Relaxed structures: BN

In BN, one N atom in 18 (site 2 of 2) was replaced by C, O or Si. All runs used one cell of 36 atoms, in which the atoms and the lattice relaxed.

C substituting for N (site 2 of 2) in BN (P-6m2), 1 in 18, spin-polarized, relaxed in rev-vdW-DF2 (VASP):
{"group": "R3m", "cell": {"a": 7.565, "c": 19.366}, "sites": [["B", "9b", 0.1035, 0.5518, 0.9444], ["B", "9b", 0.1109, 0.5554, 0.6111], ["B", "9b", 0.111, 0.222, 0.6111], ["B", "9b", 0.2222, 0.1111, 0.4444], ["B", "9b", 0.2222, 0.4444, 0.4447], ["B", "9b", 0.2222, 0.1111, 0.111], ["C", "3a", 0, 0, 0.2776], ["N", "3a", 0, 0, 0.6111], ["N", "3a", 0, 0, 0.9445], ["N", "9b", 0.1111, 0.5555, 0.7774], ["N", "9b", 0.1111, 0.2222, 0.4446], ["N", "9b", 0.1111, 0.2222, 0.7781], ["N", "18c", 0.0006, 0.336, 0.2778]]}

O substituting for N (site 2 of 2) in BN (P-6m2), 1 in 18, spin-polarized, relaxed in rev-vdW-DF2 (VASP):
{"group": "R3m", "cell": {"a": 7.534, "c": 19.208}, "sites": [["B", "9b", 0.1042, 0.5521, 0.9443], ["B", "9b", 0.1105, 0.2211, 0.9444], ["B", "9b", 0.1109, 0.2218, 0.6111], ["B", "9b", 0.2221, 0.111, 0.7776], ["B", "9b", 0.2221, 0.4443, 0.778], ["B", "9b", 0.2222, 0.4443, 0.1113], ["N", "3a", 0, 0, 0.6114], ["N", "3a", 0, 0, 0.9446], ["N", "9b", 0.1111, 0.2221, 0.1118], ["N", "9b", 0.1111, 0.2221, 0.4442], ["N", "9b", 0.1111, 0.2222, 0.7774], ["N", "18c", 0.0011, 0.334, 0.9443], ["O", "3a", 0, 0, 0.2775]]}

Si substituting for N (site 2 of 2) in BN (P-6m2), 1 in 18, spin-polarized, relaxed in rev-vdW-DF2 (VASP):
{"group": "R3m", "cell": {"a": 7.574, "c": 22.211}, "sites": [["B", "9b", 0.1107, 0.5553, 0.5646], ["B", "9b", 0.1109, 0.5554, 0.8955], ["B", "9b", 0.1109, 0.2219, 0.5633], ["B", "9b", 0.2082, 0.4163, 0.3935], ["B", "9b", 0.222, 0.111, 0.3704], ["B", "9b", 0.2222, 0.1111, 0.0432], ["N", "3a", 0, 0, 0.0414], ["N", "3a", 0, 0, 0.3693], ["N", "9b", 0.2221, 0.4443, 0.5653], ["N", "9b", 0.2222, 0.1111, 0.5623], ["N", "9b", 0.2222, 0.4444, 0.8957], ["N", "18c", 0.0033, 0.3339, 0.0425], ["Si", "3a", 0, 0, 0.7727]]}
